Relaxed structures: YSc3GaN5

In YSc3GaN5, every Y atom was replaced by Al, La or Lu. Each began in the structure of YSc3GaN5, and the atoms and the lattice relaxed within its symmetry.

YSc3GaN5 (R3m), relaxed in r2SCAN:
{"group": "R3m", "cell": {"a": 3.217, "c": 38.835}, "sites": [["Ga", "3a", 0, 0, 0.8023], ["N", "3a", 0, 0, 0.106], ["N", "3a", 0, 0, 0.2985], ["N", "3a", 0, 0, 0.4995], ["N", "3a", 0, 0, 0.6984], ["N", "3a", 0, 0, 0.8986], ["Sc", "3a", 0, 0, 0.1982], ["Sc", "3a", 0, 0, 0.5982], ["Sc", "3a", 0, 0, 0.9981], ["Y", "3a", 0, 0, 0.4024]]}

AlSc3GaN5 (R3m), relaxed in r2SCAN:
{"group": "R3m", "cell": {"a": 3.089, "c": 37.613}, "sites": [["Al", "3a", 0, 0, 0.5983], ["Ga", "3a", 0, 0, 0.2021], ["N", "3a", 0, 0, 0.1015], ["N", "3a", 0, 0, 0.2949], ["N", "3a", 0, 0, 0.5042], ["N", "3a", 0, 0, 0.6982], ["N", "3a", 0, 0, 0.9016], ["Sc", "3a", 0, 0, 0.3997], ["Sc", "3a", 0, 0, 0.803], ["Sc", "3a", 0, 0, 0.9964]]}

AlSc3GaN5 (R3m), relaxed in PBEsol:
{"group": "R3m", "cell": {"a": 3.078, "c": 37.434}, "sites": [["Al", "3a", 0, 0, 0.4015], ["Ga", "3a", 0, 0, 0.7981], ["N", "3a", 0, 0, 0.0984], ["N", "3a", 0, 0, 0.3017], ["N", "3a", 0, 0, 0.4961], ["N", "3a", 0, 0, 0.7048], ["N", "3a", 0, 0, 0.8986], ["Sc", "3a", 0, 0, 0.0034], ["Sc", "3a", 0, 0, 0.1971], ["Sc", "3a", 0, 0, 0.6003]]}

LaSc3GaN5 (R3m), relaxed in PBEsol:
{"group": "R3m", "cell": {"a": 3.24, "c": 39.489}, "sites": [["Ga", "3a", 0, 0, 0.1952], ["La", "3a", 0, 0, 0.5977], ["N", "3a", 0, 0, 0.1011], ["N", "3a", 0, 0, 0.3058], ["N", "3a", 0, 0, 0.4979], ["N", "3a", 0, 0, 0.7033], ["N", "3a", 0, 0, 0.8897], ["Sc", "3a", 0, 0, 0.0052], ["Sc", "3a", 0, 0, 0.403], ["Sc", "3a", 0, 0, 0.801]]}

LuSc3GaN5 (R3m), relaxed in PBEsol:
{"group": "R3m", "cell": {"a": 3.177, "c": 38.333}, "sites": [["Ga", "3a", 0, 0, 0.8015], ["Lu", "3a", 0, 0, 0.4023], ["N", "3a", 0, 0, 0.1045], ["N", "3a", 0, 0, 0.299], ["N", "3a", 0, 0, 0.4989], ["N", "3a", 0, 0, 0.6995], ["N", "3a", 0, 0, 0.8985], ["Sc", "3a", 0, 0, 0.1981], ["Sc", "3a", 0, 0, 0.5986], ["Sc", "3a", 0, 0, 0.999]]}

LaSc3GaN5 (R3m), held on the lattice of YSc3GaN5, relaxed in r2SCAN:
{"group": "R3m", "cell": {"a": 3.217, "c": 38.835}, "sites": [["Ga", "3a", 0, 0, 0.8052], ["La", "3a", 0, 0, 0.4025], ["N", "3a", 0, 0, 0.1108], ["N", "3a", 0, 0, 0.2964], ["N", "3a", 0, 0, 0.5018], ["N", "3a", 0, 0, 0.694], ["N", "3a", 0, 0, 0.8986], ["Sc", "3a", 0, 0, 0.1989], ["Sc", "3a", 0, 0, 0.5969], ["Sc", "3a", 0, 0, 0.9947]]}

LaSc3GaN5 (R3m), held on the lattice of YSc3GaN5, relaxed in PBEsol:
{"group": "R3m", "cell": {"a": 3.2, "c": 38.558}, "sites": [["Ga", "3a", 0, 0, 0.8051], ["La", "3a", 0, 0, 0.4025], ["N", "3a", 0, 0, 0.1108], ["N", "3a", 0, 0, 0.2964], ["N", "3a", 0, 0, 0.5021], ["N", "3a", 0, 0, 0.6938], ["N", "3a", 0, 0, 0.8987], ["Sc", "3a", 0, 0, 0.199], ["Sc", "3a", 0, 0, 0.5969], ["Sc", "3a", 0, 0, 0.9947]]}
